Relaxed structures: CuBSe2

In CuBSe2, one Se atom in 16 (site 1 of 2) was replaced by Cl or Te. All runs used one cell of 32 atoms, in which the atoms and the lattice relaxed.

CuBSe2 (Pna21), relaxed in r2SCAN (VASP):
{"group": "Pna2_1", "cell": {"a": 6.135, "b": 7.387, "c": 5.987}, "sites": [["B", "4a", 0.0646, 0.6265, 0.0083], ["Cu", "4a", 0.0874, 0.1254, 0.0001], ["Se", "4a", 0.0575, 0.6044, 0.6557], ["Se", "4a", 0.1073, 0.1442, 0.6069]]}

CuBSe2 (Pna21), relaxed in PBEsol (VASP):
{"group": "Pna2_1", "cell": {"a": 6.106, "b": 7.331, "c": 5.95}, "sites": [["B", "4a", 0.0649, 0.6268, 0.0081], ["Cu", "4a", 0.0875, 0.1255, 0.0003], ["Se", "4a", 0.0585, 0.6051, 0.6552], ["Se", "4a", 0.107, 0.1431, 0.6074]]}

Cl substituting for Se (site 1 of 2) in CuBSe2 (Pna21), 1 in 16, spin-polarized, relaxed in r2SCAN (VASP):
32
Lattice="-6.092 0.0318 -6.1103 6.0938 0.0867 -6.111 -0.0325 -7.3223 -6.0378" pbc="T T T"
B -0.449 -4.513 -15.294
Se 0.601 -6.185 -14.6
Cu 0.463 -6.195 -12.213
Cu -2.36 -4.575 -12.236
Cu 3.544 -4.619 -12.186
Se 2.456 -2.504 -11.751
Se -0.682 -0.838 -11.729
Se -3.36 -6.506 -11.219
Se 2.6 -6.521 -11.198
Se -0.313 -4.216 -11.009
B 0.504 -2.333 -10.988
Cu 1.955 -2.22 -9.435
Cu -0.342 -0.992 -9.365
Cu -3.478 -2.686 -9.206
B -3.481 -6.409 -9.075
B 2.669 -6.367 -9.059
B -0.449 -4.656 -8.98
Se 3.656 -4.623 -8.512
Se 0.656 -6.324 -8.421
Se -2.465 -4.742 -8.432
Cl -5.83 -3.05 -8.393
Se -2.603 -0.716 -8.257
Se 3.352 -0.724 -8.246
Se 0.23 -2.959 -8.006
Cu 0.601 -6.351 -6.077
B -2.589 -0.89 -6.08
B 3.374 -0.892 -6.055
B 0.394 -2.732 -5.949
Se -0.6 -0.974 -5.459
Se 2.423 -2.625 -5.448
Se -0.394 -4.443 -5.136
Cu -0.576 -0.889 -3.106

Cl substituting for Se (site 1 of 2) in CuBSe2 (Pna21), 1 in 16, spin-polarized, relaxed in PBEsol (VASP):
32
Lattice="-6.0527 0.0241 -6.0634 6.0554 0.0974 -6.0649 -0.0433 -7.2492 -5.9894" pbc="T T T"
B -0.459 -4.458 -15.168
Se 0.578 -6.131 -14.482
Cu 0.436 -6.127 -12.116
Cu 3.519 -4.565 -12.092
Cu -2.362 -4.523 -12.142
Se 2.434 -2.477 -11.681
Se -0.672 -0.823 -11.666
Se -3.355 -6.433 -11.135
Se 2.561 -6.44 -11.115
Se -0.328 -4.172 -10.934
B 0.508 -2.303 -10.89
Cu 1.994 -2.262 -9.352
Cu -0.305 -0.984 -9.319
Cu -3.508 -2.648 -9.108
B -3.474 -6.35 -9.007
B 2.637 -6.29 -8.993
B -0.464 -4.619 -8.915
Se 0.639 -6.277 -8.354
Se -2.466 -4.685 -8.365
Se 3.605 -4.534 -8.448
Cl -5.785 -3.017 -8.306
Se -2.555 -0.706 -8.205
Se 3.338 -0.72 -8.184
Se 0.226 -2.924 -7.953
Cu 0.582 -6.278 -6.027
B -2.569 -0.877 -6.042
B 3.349 -0.878 -6.013
B 0.393 -2.69 -5.899
Se 2.406 -2.601 -5.39
Se -0.595 -0.943 -5.406
Se -0.405 -4.389 -5.094
Cu -0.554 -0.93 -3.063

Te substituting for Se (site 1 of 2) in CuBSe2 (Pna21), 1 in 16, relaxed in r2SCAN (VASP):
32
Lattice="-6.1658 -0.0153 -6.0364 6.1483 -0.0153 -6.0185 -0.0088 -7.4432 -6.0464" pbc="T T T"
B -0.469 -4.779 -15.103
Se 0.628 -6.423 -14.453
Cu 0.519 -6.492 -12.083
Cu -2.525 -4.692 -12.087
Cu 3.565 -4.669 -12.063
B 0.389 -2.774 -11.902
Se 2.416 -2.659 -11.359
Se -0.688 -1.077 -11.367
Se -3.443 -6.676 -11.138
Se 2.693 -6.689 -11.128
Se -0.363 -4.504 -11.086
Cu -3.495 -2.813 -9.107
B -3.503 -6.507 -9.015
B 2.646 -6.53 -9.008
B -0.404 -4.686 -8.981
Cu 2.54 -2.809 -9.004
Cu -0.556 -0.976 -9.017
Se 0.642 -6.379 -8.403
Se -2.421 -4.822 -8.403
Se 3.71 -4.845 -8.422
Te -5.79 -2.912 -8.155
Se 0.344 -2.971 -8.096
Se -2.731 -0.79 -8.098
Se 3.401 -0.78 -8.093
Cu 0.543 -6.528 -6.046
B 0.388 -2.797 -5.981
B -2.693 -0.952 -5.977
B 3.467 -0.946 -5.972
Se 2.428 -2.664 -5.416
Se -0.67 -1.076 -5.42
Se -0.382 -4.53 -5.144
Cu -0.605 -0.832 -3.078

Te substituting for Se (site 1 of 2) in CuBSe2 (Pna21), 1 in 16, relaxed in PBEsol (VASP):
32
Lattice="-6.1346 -0.0142 -5.9991 6.1171 -0.0152 -5.9812 -0.0081 -7.3861 -6.0084" pbc="T T T"
B -0.469 -4.746 -15.011
Se 0.624 -6.381 -14.359
Cu 0.518 -6.439 -12.006
Cu -2.512 -4.654 -12.011
Cu 3.544 -4.633 -11.986
B 0.389 -2.75 -11.826
Se 2.406 -2.647 -11.285
Se -0.682 -1.06 -11.294
Se -3.43 -6.619 -11.072
Se 2.675 -6.632 -11.061
Se -0.368 -4.475 -11.021
Cu -3.472 -2.79 -9.052
B -3.486 -6.455 -8.961
B 2.631 -6.478 -8.953
Cu -0.555 -0.968 -8.959
B -0.403 -4.652 -8.925
Cu 2.527 -2.789 -8.945
Se 3.69 -4.8 -8.366
Se 0.638 -6.337 -8.347
Se -2.41 -4.778 -8.346
Te -5.755 -2.887 -8.105
Se -2.714 -0.788 -8.051
Se 0.348 -2.942 -8.049
Se 3.388 -0.781 -8.047
Cu 0.542 -6.476 -6.006
B 0.389 -2.772 -5.943
B -2.679 -0.946 -5.942
B 3.453 -0.94 -5.938
Se 2.418 -2.652 -5.381
Se -0.664 -1.058 -5.386
Se -0.387 -4.5 -5.116
Cu -0.605 -0.821 -3.062
